Relaxed structures: In2AlSb3

Films of In2AlSb3 were cut with (010) or (100) faces. Each has the bulk's composition, and bare surfaces. Indices refer to the conventional cell of the ordered crystal (Cmc21). The in-plane lattice was held at the bulk's, and all atoms relaxed.

In2AlSb3 (Cmc21), relaxed in PBEsol:
{"group": "Cmc2_1", "cell": {"a": 5.889, "b": 6.157, "c": 16.937}, "sites": [["Al", "4a", 0, 0.3575, 0.0835], ["In", "4a", 0, 0.0355, 0.2524], ["In", "4a", 0, 0.4012, 0.4136], ["Sb", "4a", 0, 0.106, 0.9306], ["Sb", "4a", 0, 0.1517, 0.5801], ["Sb", "4a", 0, 0.4736, 0.7398]]}

The (010) surface of In2AlSb3 (Cmc21), 9.1 Å film, relaxed in PBEsol:
36
Lattice="16.9351 0 0 0 5.8896 0 0 0 21.0418" pbc="T T F"
Sb 15.969 2.945 6.326
Sb 9.965 2.945 6.616
In 15.632 0 7
Sb 3.879 0 7.089
Al 10.018 0 7.115
In 13.189 2.945 7.41
Sb 12.706 0 7.604
In 4.037 2.945 7.66
Sb 7.232 2.945 7.67
In 6.851 0 7.894
Al 1.391 0 8.34
Sb 0.966 2.945 8.413
Al 10.009 2.945 9.331
Sb 9.694 0 9.881
In 4.102 0 10.106
Sb 15.439 0 10.059
Sb 12.6 2.945 10.363
In 15.671 2.945 10.382
Sb 4.132 2.945 10.679
In 7.203 2.945 10.66
In 12.57 0 10.936
Sb 6.972 0 10.983
Sb 1.226 0 11.161
Al 1.541 2.945 11.711
Sb 9.434 2.945 12.629
Al 9.859 0 12.702
In 15.318 0 13.148
Sb 4.239 0 13.438
In 12.504 2.945 13.381
Sb 15.7 2.945 13.372
In 4.721 2.945 13.632
Al 1.551 0 13.927
In 7.164 0 14.042
Sb 12.346 0 13.953
Sb 1.498 2.945 14.426
Sb 7.501 2.945 14.716

The (100) surface of In2AlSb3 (Cmc21), 8.9 Å film, relaxed in PBEsol:
36
Lattice="6.1568 0 0 0 16.9351 0 0 0 18.9153" pbc="T T F"
Sb 0.678 3.959 6.264
Sb 3.843 7.519 6.317
Sb 5.479 12.426 6.264
Sb 2.313 15.987 6.317
In 3.697 4.354 6.503
In 0.778 6.897 6.524
In 2.46 12.822 6.503
In 5.379 15.364 6.524
Sb 4.082 1.361 6.684
Sb 2.075 9.828 6.684
Al 0.692 1.267 6.813
Al 5.465 9.734 6.813
Al 4.046 1.332 9.458
Sb 1.277 1.429 9.458
Sb 4.266 4.139 9.458
In 1.147 4.312 9.458
In 3.96 7.056 9.458
Sb 0.943 7.227 9.458
Al 2.111 9.8 9.458
Sb 4.88 9.896 9.458
Sb 1.891 12.607 9.458
In 5.01 12.779 9.458
In 2.197 15.523 9.458
Sb 5.214 15.694 9.458
Al 0.692 1.267 12.103
Al 5.465 9.734 12.103
Sb 4.082 1.361 12.231
Sb 2.075 9.828 12.231
In 3.697 4.354 12.412
In 0.778 6.897 12.391
In 2.46 12.822 12.412
In 5.379 15.364 12.391
Sb 3.843 7.519 12.598
Sb 2.313 15.987 12.598
Sb 0.678 3.959 12.651
Sb 5.479 12.426 12.651
